Relaxed structures: Hf3Zr2C5

The amount of Sc in Hf3Zr2C5 was varied, by putting it in place of one Zr atom in cells of 30 and 20 atoms. In each cell the atoms and the lattice relaxed.

Sc substituting for Zr in Hf3Zr2C5 (R-3m), 16.7% Sc, relaxed in PBEsol (VASP):
30
Lattice="-4.907 -2.833 -0.0003 4.9072 -2.8335 0.0002 1.6363 0.9447 13.3678" pbc="T T T"
Hf 0 -5.665 0.004
Hf -1.637 -2.834 0.003
Hf 1.637 -2.834 0.004
C -3.271 -1.889 1.323
C 0 -1.889 1.325
C 3.272 -1.889 1.323
Hf 0 -3.774 2.663
Hf -1.632 -0.946 2.663
Hf 1.633 -0.946 2.663
C -1.642 -2.837 3.964
C 1.643 -2.837 3.964
C 4.907 -2.825 3.964
Zr -3.271 -1.889 5.329
Sc 0 -1.889 5.328
Zr 3.272 -1.889 5.329
C 0.001 -3.787 6.688
C 3.264 -3.773 6.688
C 1.644 -0.94 6.688
Zr -1.633 -2.832 8.026
Zr 1.634 -2.832 8.026
Zr 0 -0.003 8.026
C -3.271 -1.888 9.4
C 0 -1.889 9.398
C 3.272 -1.889 9.4
Hf 0.001 -3.779 10.714
Hf 3.271 -3.777 10.714
Hf 1.637 -0.944 10.715
C -1.635 -2.833 12.043
C 1.636 -2.833 12.043
C 0.001 0 12.043
